Relaxed structures: GaAlNSb

In GaAlNSb, every Sb atom was replaced by As or Bi. Each began in the structure of GaAlNSb, and the atoms and the lattice relaxed within its symmetry.

GaAlNSb (P3m1), unstable to distortion according to a learned potential, relaxed in r2SCAN (VASP):
{"group": "P3m1", "cell": {"a": 3.691, "c": 6.473}, "sites": [["Al", "1a", 0, 0, 0.9304], ["Ga", "1c", "2/3", "1/3", 0.5715], ["N", "1a", 0, 0, 0.6435], ["Sb", "1c", "2/3", "1/3", 0.1546]]}

GaAlNSb (P3m1), unstable to distortion according to a learned potential, relaxed in OFR2 (VASP):
{"group": "P3m1", "cell": {"a": 3.656, "c": 6.485}, "sites": [["Al", "1a", 0, 0, 0.9294], ["Ga", "1c", "2/3", "1/3", 0.5723], ["N", "1a", 0, 0, 0.6411], ["Sb", "1c", "2/3", "1/3", 0.1572]]}

GaAlNAs (P3m1), relaxed in OFR2 (VASP):
{"group": "P3m1", "cell": {"a": 3.572, "c": 5.963}, "sites": [["Al", "1a", 0, 0, 0.9589], ["As", "1c", "2/3", "1/3", 0.1455], ["Ga", "1c", "2/3", "1/3", 0.5527], ["N", "1a", 0, 0, 0.6428]]}

GaAlNBi (P3m1), unstable to distortion according to a learned potential, relaxed in PBEsol (VASP):
{"group": "P3m1", "cell": {"a": 3.196, "c": 8.614}, "sites": [["Al", "1a", 0, 0, 0.8602], ["Bi", "1c", "2/3", "1/3", 0.2376], ["Ga", "1c", "2/3", "1/3", 0.5619], ["N", "1a", 0, 0, 0.6404]]}

GaAlNBi (P3m1), unstable to distortion according to a learned potential, relaxed in OFR2 (VASP):
{"group": "P3m1", "cell": {"a": 3.195, "c": 8.827}, "sites": [["Al", "1a", 0, 0, 0.8532], ["Bi", "1c", "2/3", "1/3", 0.2472], ["Ga", "1c", "2/3", "1/3", 0.561], ["N", "1a", 0, 0, 0.6386]]}

GaAlNBi (P3m1), held on the lattice of GaAlNSb, relaxed in r2SCAN (VASP):
{"group": "P3m1", "cell": {"a": 3.691, "c": 6.473}, "sites": [["Al", "1a", 0, 0, 0.9194], ["Bi", "1c", "2/3", "1/3", 0.1609], ["Ga", "1c", "2/3", "1/3", 0.5836], ["N", "1a", 0, 0, 0.6361]]}

GaAlNBi (P3m1), held on the lattice of GaAlNSb, relaxed in PBEsol (VASP):
{"group": "P3m1", "cell": {"a": 3.602, "c": 6.623}, "sites": [["Al", "1a", 0, 0, 0.912], ["Bi", "1c", "2/3", "1/3", 0.1692], ["Ga", "1c", "2/3", "1/3", 0.5854], ["N", "1a", 0, 0, 0.6333]]}

GaAlNBi (P3m1), held on the lattice of GaAlNSb, relaxed in OFR2 (VASP):
{"group": "P3m1", "cell": {"a": 3.655, "c": 6.483}, "sites": [["Al", "1a", 0, 0, 0.9186], ["Bi", "1c", "2/3", "1/3", 0.164], ["Ga", "1c", "2/3", "1/3", 0.5837], ["N", "1a", 0, 0, 0.6337]]}
